Relaxed structures: BaMgCu2

In BaMgCu2, one Mg atom in 8 was replaced by Ga, Ag or Pb. All runs used one cell of 32 atoms, in which the atoms and the lattice relaxed.

BaMgCu2 (R-3m), relaxed in r2SCAN+rVV10:
{"group": "R-3m", "cell": {"a": 4.52, "c": 16.552}, "sites": [["Ba", "3a", 0, 0, 0], ["Cu", "6c", 0, 0, 0.1876], ["Mg", "3b", 0, 0, 0.5]]}

BaMgCu2 (R-3m), relaxed in HSE06:
{"group": "R-3m", "cell": {"a": 4.609, "c": 16.762}, "sites": [["Ba", "3a", 0, 0, 0], ["Cu", "6c", 0, 0, 0.1887], ["Mg", "3b", 0, 0, 0.5]]}

BaMgCu2 (R-3m), relaxed in HSEsol:
{"group": "R-3m", "cell": {"a": 4.554, "c": 16.418}, "sites": [["Ba", "3a", 0, 0, 0], ["Cu", "6c", 0, 0, 0.1884], ["Mg", "3b", 0, 0, 0.5]]}

Ga substituting for Mg in BaMgCu2 (R-3m), 1 in 8, relaxed in r2SCAN:
{"group": "R-3m", "cell": {"a": 9.002, "c": 33.599}, "sites": [["Ba", "6c", 0, 0, 0.2505], ["Ba", "18h", 0.0045, 0.5023, 0.75], ["Cu", "6c", 0, 0, 0.1571], ["Cu", "6c", 0, 0, 0.3436], ["Cu", "18h", 0.0003, 0.5001, 0.8438], ["Cu", "18h", 0.0122, 0.5061, 0.6569], ["Ga", "3a", 0, 0, 0], ["Mg", "3b", 0, 0, 0.5], ["Mg", "9d", 0, 0.5, 0.5], ["Mg", "9e", 0, 0.5, 0]]}

Ga substituting for Mg in BaMgCu2 (R-3m), 1 in 8, relaxed in PBEsol:
{"group": "R-3m", "cell": {"a": 8.939, "c": 32.75}, "sites": [["Ba", "6c", 0, 0, 0.2495], ["Ba", "18h", 0.0043, 0.5021, 0.25], ["Cu", "6c", 0, 0, 0.1559], ["Cu", "6c", 0, 0, 0.3435], ["Cu", "18h", 0.0003, 0.5001, 0.3444], ["Cu", "18h", 0.0117, 0.5058, 0.1563], ["Ga", "3b", 0, 0, 0.5], ["Mg", "3a", 0, 0, 0], ["Mg", "9d", 0, 0.5, 0.5], ["Mg", "9e", 0, 0.5, 0]]}

Ga substituting for Mg in BaMgCu2 (R-3m), 1 in 8, relaxed in r2SCAN+rVV10:
{"group": "R-3m", "cell": {"a": 8.965, "c": 33.29}, "sites": [["Ba", "6c", 0, 0, 0.2495], ["Ba", "18h", 0.0047, 0.5023, 0.2499], ["Cu", "6c", 0, 0, 0.1562], ["Cu", "6c", 0, 0, 0.3431], ["Cu", "18h", 0.0003, 0.5001, 0.344], ["Cu", "18h", 0.0119, 0.506, 0.1566], ["Ga", "3b", 0, 0, 0.5], ["Mg", "3a", 0, 0, 0], ["Mg", "9d", 0, 0.5, 0.5], ["Mg", "9e", 0, 0.5, 0]]}

Ga substituting for Mg in BaMgCu2 (R-3m), 1 in 8, relaxed in HSE06:
{"group": "R-3m", "cell": {"a": 9.145, "c": 33.673}, "sites": [["Ba", "6c", 0, 0, 0.2506], ["Ba", "18h", 0.0048, 0.5024, 0.75], ["Cu", "6c", 0, 0, 0.1564], ["Cu", "6c", 0, 0, 0.3444], ["Cu", "18h", 0.0002, 0.5001, 0.8445], ["Cu", "18h", 0.0126, 0.5063, 0.6562], ["Ga", "3a", 0, 0, 0], ["Mg", "3b", 0, 0, 0.5], ["Mg", "9d", 0, 0.5, 0.5], ["Mg", "9e", 0, 0.5, 0]]}

Ag substituting for Mg in BaMgCu2 (R-3m), 1 in 8, relaxed in r2SCAN:
{"group": "R-3m", "cell": {"a": 9.058, "c": 33.265}, "sites": [["Ag", "3a", 0, 0, 0], ["Ba", "6c", 0, 0, 0.2503], ["Ba", "18h", 0.0046, 0.5023, 0.7492], ["Cu", "6c", 0, 0, 0.1564], ["Cu", "6c", 0, 0, 0.3438], ["Cu", "18h", 0.0002, 0.5001, 0.1565], ["Cu", "18h", 0.0023, 0.5011, 0.6561], ["Mg", "3b", 0, 0, 0.5], ["Mg", "9d", 0, 0.5, 0.5], ["Mg", "9e", 0, 0.5, 0]]}

Ag substituting for Mg in BaMgCu2 (R-3m), 1 in 8, relaxed in PBEsol:
{"group": "R-3m", "cell": {"a": 8.99, "c": 32.437}, "sites": [["Ag", "3a", 0, 0, 0], ["Ba", "6c", 0, 0, 0.2504], ["Ba", "18h", 0.0048, 0.5024, 0.7493], ["Cu", "6c", 0, 0, 0.156], ["Cu", "6c", 0, 0, 0.3444], ["Cu", "18h", 0.0001, 0.5001, 0.1558], ["Cu", "18h", 0.0027, 0.5014, 0.6556], ["Mg", "3b", 0, 0, 0.5], ["Mg", "9d", 0, 0.5, 0.5], ["Mg", "9e", 0, 0.5, 0]]}

Ag substituting for Mg in BaMgCu2 (R-3m), 1 in 8, relaxed in r2SCAN+rVV10:
{"group": "R-3m", "cell": {"a": 9.018, "c": 32.966}, "sites": [["Ag", "3a", 0, 0, 0], ["Ba", "6c", 0, 0, 0.2503], ["Ba", "18h", 0.0049, 0.5024, 0.7492], ["Cu", "6c", 0, 0, 0.1562], ["Cu", "6c", 0, 0, 0.3441], ["Cu", "18h", 0.0002, 0.5001, 0.1562], ["Cu", "18h", 0.0024, 0.5012, 0.6559], ["Mg", "3b", 0, 0, 0.5], ["Mg", "9d", 0, 0.5, 0.5], ["Mg", "9e", 0, 0.5, 0]]}

Ag substituting for Mg in BaMgCu2 (R-3m), 1 in 8, relaxed in HSE06:
{"group": "R-3m", "cell": {"a": 9.21, "c": 33.314}, "sites": [["Ag", "3b", 0, 0, 0.5], ["Ba", "6c", 0, 0, 0.2495], ["Ba", "18h", 0.0041, 0.502, 0.2492], ["Cu", "6c", 0, 0, 0.1553], ["Cu", "6c", 0, 0, 0.3443], ["Cu", "18h", 0.0002, 0.5001, 0.6556], ["Cu", "18h", 0.0017, 0.5009, 0.1553], ["Mg", "3a", 0, 0, 0], ["Mg", "9d", 0, 0.5, 0.5], ["Mg", "9e", 0, 0.5, 0]]}

Pb substituting for Mg in BaMgCu2 (R-3m), 1 in 8, relaxed in r2SCAN:
{"group": "R-3m", "cell": {"a": 9.093, "c": 33.527}, "sites": [["Ba", "6c", 0, 0, 0.2505], ["Ba", "18h", 0.005, 0.5025, 0.2497], ["Cu", "6c", 0, 0, 0.1585], ["Cu", "6c", 0, 0, 0.3434], ["Cu", "18h", 0.0001, 0.5001, 0.6566], ["Cu", "18h", 0.009, 0.5045, 0.8443], ["Mg", "3a", 0, 0, 0], ["Mg", "9d", 0, 0.5, 0.5], ["Mg", "9e", 0, 0.5, 0], ["Pb", "3b", 0, 0, 0.5]]}

Pb substituting for Mg in BaMgCu2 (R-3m), 1 in 8, relaxed in PBEsol:
{"group": "R-3m", "cell": {"a": 9.028, "c": 32.67}, "sites": [["Ba", "6c", 0, 0, 0.2504], ["Ba", "18h", 0.0042, 0.5021, 0.2499], ["Cu", "6c", 0, 0, 0.1578], ["Cu", "6c", 0, 0, 0.3438], ["Cu", "18h", 0, 0.5, 0.656], ["Cu", "18h", 0.0085, 0.5043, 0.8449], ["Mg", "3a", 0, 0, 0], ["Mg", "9d", 0, 0.5, 0.5], ["Mg", "9e", 0, 0.5, 0], ["Pb", "3b", 0, 0, 0.5]]}

Pb substituting for Mg in BaMgCu2 (R-3m), 1 in 8, relaxed in r2SCAN+rVV10:
{"group": "R-3m", "cell": {"a": 9.054, "c": 33.217}, "sites": [["Ba", "6c", 0, 0, 0.2506], ["Ba", "18h", 0.0049, 0.5025, 0.2497], ["Cu", "6c", 0, 0, 0.1582], ["Cu", "6c", 0, 0, 0.3436], ["Cu", "18h", 0.0001, 0.5001, 0.6564], ["Cu", "18h", 0.0088, 0.5044, 0.8446], ["Mg", "3a", 0, 0, 0], ["Mg", "9d", 0, 0.5, 0.5], ["Mg", "9e", 0, 0.5, 0], ["Pb", "3b", 0, 0, 0.5]]}

Pb substituting for Mg in BaMgCu2 (R-3m), 1 in 8, relaxed in HSE06:
{"group": "R-3m", "cell": {"a": 9.235, "c": 33.54}, "sites": [["Ba", "6c", 0, 0, 0.2498], ["Ba", "18h", 0.0056, 0.5028, 0.7496], ["Cu", "6c", 0, 0, 0.1559], ["Cu", "6c", 0, 0, 0.3425], ["Cu", "18h", 0.0002, 0.5001, 0.1558], ["Cu", "18h", 0.0073, 0.5037, 0.345], ["Mg", "3b", 0, 0, 0.5], ["Mg", "9d", 0, 0.5, 0.5], ["Mg", "9e", 0, 0.5, 0], ["Pb", "3a", 0, 0, 0]]}

Pb substituting for Mg in BaMgCu2 (R-3m), 1 in 8, relaxed in HSEsol:
{"group": "R-3m", "cell": {"a": 9.116, "c": 32.928}, "sites": [["Ba", "6c", 0, 0, 0.2497], ["Ba", "18h", 0.0059, 0.5029, 0.7495], ["Cu", "6c", 0, 0, 0.1561], ["Cu", "6c", 0, 0, 0.3422], ["Cu", "18h", 0.0001, 0.5001, 0.156], ["Cu", "18h", 0.0066, 0.5033, 0.3449], ["Mg", "3b", 0, 0, 0.5], ["Mg", "9d", 0, 0.5, 0.5], ["Mg", "9e", 0, 0.5, 0], ["Pb", "3a", 0, 0, 0]]}
